Crystal record: TaMoO4 (P-6m2)

This crystal was derived from TaMoS4 (P-6m2; itself made from MoS2 by substitution) by replacing S by O.

Method
Structure relaxed by rev-vdW-DF2 in the program VASP.

Computing times, on virtual CPUs of a shared server
Method | k-points | One run
rev-vdW-DF2 (VASP) | 15×15×4 | 96 s on 1 CPU
One run is the wall time to compute the 6-atom cell from scratch, at fixed geometry with those k-points, plus any analysis of its bands, orbitals and charges, which differs between methods.

The density of states is a broadened average over interpolated bands, and can be 20% or more from the value at the Fermi level itself.

Structure
data_TaMoO4
_symmetry_space_group_name_H-M 'P-6m2'
_symmetry_Int_Tables_number 187
_cell_length_a 2.896
_cell_length_b 2.896
_cell_length_c 9.867
_cell_angle_alpha 90
_cell_angle_beta 90
_cell_angle_gamma 120
loop_
_atom_site_label
_atom_site_fract_x
_atom_site_fract_y
_atom_site_fract_z
O1 0.6667 0.3333 0.3778
O2 0.3333 0.6667 0.1219
Mo1 0.6667 0.3333 0
Ta1 0.3333 0.6667 0.5

Properties
Property | rev-vdW-DF2
Formation energy (eV/atom) | −2.241
Volume per atom (Å³) | 11.95
Density of states at E_F (states/eV per atom) | 0.49

It has no band gap in rev-vdW-DF2, and the states at the Fermi level are mainly Ta d and O p.